Relaxed structures: K2Te

A uniaxial stress strained K2Te along [001]. Positive strain is tensile. The atoms and the rest of the lattice relaxed, so that the only stress is the imposed one.

K2Te (Fm-3m), relaxed in HSE06 (VASP):
{"group": "Fm-3m", "cell": {"a": 8.197}, "sites": [["K", "8c", 0.25, 0.25, 0.25], ["Te", "4a", 0, 0, 0]]}

K2Te (Fm-3m), relaxed in SCAN (GPAW):
{"group": "Fm-3m", "cell": {"a": 8.121}, "sites": [["K", "8c", 0.25, 0.25, 0.25], ["Te", "4a", 0, 0, 0]]}

K2Te (Fm-3m), relaxed in r2SCAN-L (VASP):
{"group": "Fm-3m", "cell": {"a": 8.134}, "sites": [["K", "8c", 0.25, 0.25, 0.25], ["Te", "4a", 0, 0, 0]]}

K2Te (Fm-3m), +1.5% uniaxial strain along [001], relaxed in HSE06 (VASP):
{"group": "I4/mmm", "cell": {"a": 5.773, "c": 8.32}, "sites": [["K", "4d", 0, 0.5, 0.25], ["Te", "2a", 0, 0, 0]]}

K2Te (Fm-3m), +1.5% uniaxial strain along [001], relaxed in PBEsol (VASP):
{"group": "I4/mmm", "cell": {"a": 5.704, "c": 8.221}, "sites": [["K", "4d", 0, 0.5, 0.25], ["Te", "2a", 0, 0, 0]]}

K2Te (Fm-3m), +1.5% uniaxial strain along [001], relaxed in r2SCAN (VASP):
{"group": "I4/mmm", "cell": {"a": 5.764, "c": 8.309}, "sites": [["K", "4d", 0, 0.5, 0.25], ["Te", "2a", 0, 0, 0]]}

K2Te (Fm-3m), +1.5% uniaxial strain along [001], relaxed in LDA (GPAW):
{"group": "I4/mmm", "cell": {"a": 5.561, "c": 8.019}, "sites": [["K", "4d", 0, 0.5, 0.25], ["Te", "2a", 0, 0, 0]]}

K2Te (Fm-3m), +1.5% uniaxial strain along [001], relaxed in SCAN (GPAW):
{"group": "I4/mmm", "cell": {"a": 5.716, "c": 8.244}, "sites": [["K", "4d", 0, 0.5, 0.25], ["Te", "2a", 0, 0, 0]]}

K2Te (Fm-3m), +1.5% uniaxial strain along [001], relaxed in r2SCAN-L (VASP):
{"group": "I4/mmm", "cell": {"a": 5.726, "c": 8.258}, "sites": [["K", "4d", 0, 0.5, 0.25], ["Te", "2a", 0, 0, 0]]}

K2Te (Fm-3m), +1.5% uniaxial strain along [001], relaxed in WC (SIESTA):
{"group": "I4/mmm", "cell": {"a": 5.719, "c": 8.241}, "sites": [["K", "4d", 0, 0.5, 0.25], ["Te", "2a", 0, 0, 0]]}

K2Te (Fm-3m), +3% uniaxial strain along [001], relaxed in HSE06 (VASP):
{"group": "I4/mmm", "cell": {"a": 5.751, "c": 8.443}, "sites": [["K", "4d", 0, 0.5, 0.25], ["Te", "2a", 0, 0, 0]]}

K2Te (Fm-3m), +3% uniaxial strain along [001], relaxed in PBEsol (VASP):
{"group": "I4/mmm", "cell": {"a": 5.68, "c": 8.343}, "sites": [["K", "4d", 0, 0.5, 0.25], ["Te", "2a", 0, 0, 0]]}

K2Te (Fm-3m), +3% uniaxial strain along [001], relaxed in r2SCAN (VASP):
{"group": "I4/mmm", "cell": {"a": 5.74, "c": 8.432}, "sites": [["K", "4d", 0, 0.5, 0.25], ["Te", "2a", 0, 0, 0]]}

K2Te (Fm-3m), +3% uniaxial strain along [001], relaxed in LDA (GPAW):
{"group": "I4/mmm", "cell": {"a": 5.536, "c": 8.138}, "sites": [["K", "4d", 0, 0.5, 0.25], ["Te", "2a", 0, 0, 0]]}

K2Te (Fm-3m), +3% uniaxial strain along [001], relaxed in SCAN (GPAW):
{"group": "I4/mmm", "cell": {"a": 5.691, "c": 8.365}, "sites": [["K", "4d", 0, 0.5, 0.25], ["Te", "2a", 0, 0, 0]]}

K2Te (Fm-3m), +3% uniaxial strain along [001], relaxed in r2SCAN-L (VASP):
{"group": "I4/mmm", "cell": {"a": 5.703, "c": 8.38}, "sites": [["K", "4d", 0, 0.5, 0.25], ["Te", "2a", 0, 0, 0]]}

K2Te (Fm-3m), +3% uniaxial strain along [001], relaxed in WC (SIESTA):
{"group": "I4/mmm", "cell": {"a": 5.697, "c": 8.363}, "sites": [["K", "4d", 0, 0.5, 0.25], ["Te", "2a", 0, 0, 0]]}

K2Te (Fm-3m), +4.5% uniaxial strain along [001], relaxed in HSE06 (VASP):
{"group": "I4/mmm", "cell": {"a": 5.729, "c": 8.566}, "sites": [["K", "4d", 0, 0.5, 0.25], ["Te", "2a", 0, 0, 0]]}

K2Te (Fm-3m), +4.5% uniaxial strain along [001], relaxed in PBEsol (VASP):
{"group": "I4/mmm", "cell": {"a": 5.658, "c": 8.464}, "sites": [["K", "4d", 0, 0.5, 0.25], ["Te", "2a", 0, 0, 0]]}

K2Te (Fm-3m), +4.5% uniaxial strain along [001], relaxed in r2SCAN (VASP):
{"group": "I4/mmm", "cell": {"a": 5.717, "c": 8.555}, "sites": [["K", "4d", 0, 0.5, 0.25], ["Te", "2a", 0, 0, 0]]}

K2Te (Fm-3m), +4.5% uniaxial strain along [001], relaxed in LDA (GPAW):
{"group": "I4/mmm", "cell": {"a": 5.511, "c": 8.256}, "sites": [["K", "4d", 0, 0.5, 0.25], ["Te", "2a", 0, 0, 0]]}

K2Te (Fm-3m), +4.5% uniaxial strain along [001], relaxed in SCAN (GPAW):
{"group": "I4/mmm", "cell": {"a": 5.672, "c": 8.487}, "sites": [["K", "4d", 0, 0.5, 0.25], ["Te", "2a", 0, 0, 0]]}

K2Te (Fm-3m), +4.5% uniaxial strain along [001], relaxed in r2SCAN-L (VASP):
{"group": "I4/mmm", "cell": {"a": 5.679, "c": 8.502}, "sites": [["K", "4d", 0, 0.5, 0.25], ["Te", "2a", 0, 0, 0]]}

K2Te (Fm-3m), +4.5% uniaxial strain along [001], relaxed in WC (SIESTA):
{"group": "I4/mmm", "cell": {"a": 5.673, "c": 8.484}, "sites": [["K", "4d", 0, 0.5, 0.25], ["Te", "2a", 0, 0, 0]]}

K2Te (Fm-3m), +4.5% uniaxial strain along [001], other dimensions held, relaxed in HSE06 (VASP):
{"group": "I4/mmm", "cell": {"a": 5.796, "c": 8.566}, "sites": [["K", "4d", 0, 0.5, 0.25], ["Te", "2a", 0, 0, 0]]}

K2Te (Fm-3m), +4.5% uniaxial strain along [001], other dimensions held, relaxed in PBEsol (VASP):
{"group": "I4/mmm", "cell": {"a": 5.727, "c": 8.464}, "sites": [["K", "4d", 0, 0.5, 0.25], ["Te", "2a", 0, 0, 0]]}

K2Te (Fm-3m), +4.5% uniaxial strain along [001], other dimensions held, relaxed in r2SCAN (VASP):
{"group": "I4/mmm", "cell": {"a": 5.788, "c": 8.555}, "sites": [["K", "4d", 0, 0.5, 0.25], ["Te", "2a", 0, 0, 0]]}

K2Te (Fm-3m), +4.5% uniaxial strain along [001], other dimensions held, relaxed in LDA (GPAW):
{"group": "I4/mmm", "cell": {"a": 5.587, "c": 8.256}, "sites": [["K", "4d", 0, 0.5, 0.25], ["Te", "2a", 0, 0, 0]]}

K2Te (Fm-3m), +4.5% uniaxial strain along [001], other dimensions held, relaxed in SCAN (GPAW):
{"group": "I4/mmm", "cell": {"a": 5.743, "c": 8.487}, "sites": [["K", "4d", 0, 0.5, 0.25], ["Te", "2a", 0, 0, 0]]}

K2Te (Fm-3m), +4.5% uniaxial strain along [001], other dimensions held, relaxed in r2SCAN-L (VASP):
{"group": "I4/mmm", "cell": {"a": 5.753, "c": 8.502}, "sites": [["K", "4d", 0, 0.5, 0.25], ["Te", "2a", 0, 0, 0]]}

K2Te (Fm-3m), +4.5% uniaxial strain along [001], other dimensions held, relaxed in WC (SIESTA):
{"group": "I4/mmm", "cell": {"a": 5.741, "c": 8.484}, "sites": [["K", "4d", 0, 0.5, 0.25], ["Te", "2a", 0, 0, 0]]}
